Relaxed structures: Zr2PdNi2

The outermost plane of Ni on both faces of a (100) film of Zr2PdNi2 was replaced by Fe, Cu or Au. The film has 15 atoms in its cell. They relaxed, at the in-plane lattice that an earlier step gave it.

A (100) film of Zr2PdNi2, about 10 Å thick (on the ordered crystal's own axes), relaxed in PBEsol:
15
Lattice="6.8951 0 0 0 3.2692 0 0 0 22.3059" pbc="T T F"
Zr 5.646 0 6.75
Ni 0.933 1.635 6.84
Pd 3.516 1.635 7.76
Ni 6.096 1.635 8.562
Zr 1.264 0 8.869
Zr 4.678 0 9.979
Ni 2.584 1.635 10.305
Pd 0 1.635 11.153
Ni 4.311 1.635 12.001
Zr 2.217 0 12.327
Zr 5.631 0 13.437
Ni 0.799 1.635 13.743
Pd 3.379 1.635 14.546
Ni 5.962 1.635 15.466
Zr 1.249 0 15.556

A (100) film of Zr2PdNi2, about 10 Å thick (on the ordered crystal's own axes), relaxed in r2SCAN:
15
Lattice="6.8951 0 0 0 3.2692 0 0 0 22.3059" pbc="T T F"
Zr 5.647 0 6.685
Ni 0.936 1.635 6.772
Pd 3.51 1.635 7.706
Ni 6.102 1.635 8.521
Zr 1.269 0 8.833
Zr 4.683 0 9.966
Ni 2.585 1.635 10.294
Pd 0 1.635 11.153
Ni 4.31 1.635 12.012
Zr 2.213 0 12.34
Zr 5.626 0 13.473
Ni 0.793 1.635 13.785
Pd 3.386 1.635 14.6
Ni 5.96 1.635 15.534
Zr 1.248 0 15.621

A (100) film of Zr2PdNi2, about 10 Å thick (on the ordered crystal's own axes), with Fe for the outermost Ni, spin-polarized, relaxed in PBEsol:
15
Lattice="6.8951 0 0 0 3.2692 0 0 0 21.8057" pbc="T T F"
Zr 5.705 0 6.456
Fe 0.918 1.635 6.537
Pd 3.528 1.635 7.545
Ni 6.098 1.635 8.331
Zr 1.266 0 8.572
Zr 4.689 0 9.726
Ni 2.586 1.635 10.057
Pd 0 1.635 10.903
Ni 4.309 1.635 11.749
Zr 2.206 0 12.079
Zr 5.629 0 13.233
Ni 0.797 1.635 13.475
Pd 3.367 1.635 14.26
Zr 1.19 0 15.35
Fe 5.977 1.635 15.269

A (100) film of Zr2PdNi2, about 10 Å thick (on the ordered crystal's own axes), with Fe for the outermost Ni, spin-polarized, relaxed in r2SCAN (doubtful):
15
Lattice="6.8951 0 0 0 3.2692 0 0 0 21.8057" pbc="T T F"
Fe 1.055 1.635 6.331
Zr 5.523 0 6.393
Pd 3.472 1.635 7.501
Ni 6.112 1.635 8.192
Zr 1.234 0 8.608
Zr 4.688 0 9.705
Ni 2.581 1.635 10.054
Pd 0 1.635 10.903
Ni 4.314 1.635 11.752
Zr 2.207 0 12.1
Zr 5.661 0 13.198
Ni 0.783 1.635 13.614
Pd 3.423 1.635 14.304
Zr 1.372 0 15.413
Fe 5.84 1.635 15.475

A (100) film of Zr2PdNi2, about 10 Å thick (on the ordered crystal's own axes), with Cu for the outermost Ni, relaxed in PBEsol:
15
Lattice="6.8951 0 0 0 3.2692 0 0 0 21.8057" pbc="T T F"
Zr 5.444 0 6.492
Cu 1.034 1.635 6.501
Pd 3.479 1.635 7.548
Ni 6.107 1.635 8.206
Zr 1.237 0 8.681
Zr 4.685 0 9.721
Ni 2.569 1.635 10.075
Pd 0 1.635 10.903
Ni 4.326 1.635 11.731
Zr 2.21 0 12.085
Zr 5.658 0 13.125
Ni 0.788 1.635 13.6
Pd 3.416 1.635 14.257
Zr 1.451 0 15.314
Cu 5.861 1.635 15.305

A (100) film of Zr2PdNi2, about 10 Å thick (on the ordered crystal's own axes), with Cu for the outermost Ni, relaxed in r2SCAN:
15
Lattice="6.8951 0 0 0 3.2692 0 0 0 21.8057" pbc="T T F"
Zr 5.435 0 6.421
Cu 1.046 1.635 6.434
Pd 3.473 1.635 7.498
Ni 6.112 1.635 8.15
Zr 1.242 0 8.652
Zr 4.687 0 9.702
Ni 2.57 1.635 10.064
Pd 0 1.635 10.903
Ni 4.325 1.635 11.742
Zr 2.208 0 12.104
Zr 5.653 0 13.154
Ni 0.783 1.635 13.656
Pd 3.422 1.635 14.308
Zr 1.46 0 15.385
Cu 5.849 1.635 15.371

A (100) film of Zr2PdNi2, about 10 Å thick (on the ordered crystal's own axes), with Au for the outermost Ni, relaxed in PBEsol:
15
Lattice="6.8951 0 0 0 3.2692 0 0 0 21.8057" pbc="T T F"
Au 0.999 1.635 6.3
Zr 5.442 0 6.47
Pd 3.523 1.635 7.554
Ni 6.096 1.635 8.251
Zr 1.256 0 8.658
Zr 4.7 0 9.738
Ni 2.568 1.635 10.063
Pd 0 1.635 10.903
Ni 4.327 1.635 11.743
Zr 2.195 0 12.068
Zr 5.639 0 13.148
Ni 0.799 1.635 13.555
Pd 3.372 1.635 14.252
Zr 1.453 0 15.335
Au 5.896 1.635 15.506

A (100) film of Zr2PdNi2, about 10 Å thick (on the ordered crystal's own axes), with Au for the outermost Ni, relaxed in r2SCAN:
15
Lattice="6.8951 0 0 0 3.2692 0 0 0 21.8057" pbc="T T F"
Au 1.001 1.635 6.22
Zr 5.435 0 6.404
Pd 3.519 1.635 7.506
Ni 6.101 1.635 8.207
Zr 1.265 0 8.624
Zr 4.702 0 9.722
Ni 2.569 1.635 10.051
Pd 0 1.635 10.903
Ni 4.326 1.635 11.755
Zr 2.193 0 12.083
Zr 5.63 0 13.181
Ni 0.794 1.635 13.599
Pd 3.376 1.635 14.299
Zr 1.46 0 15.401
Au 5.894 1.635 15.586
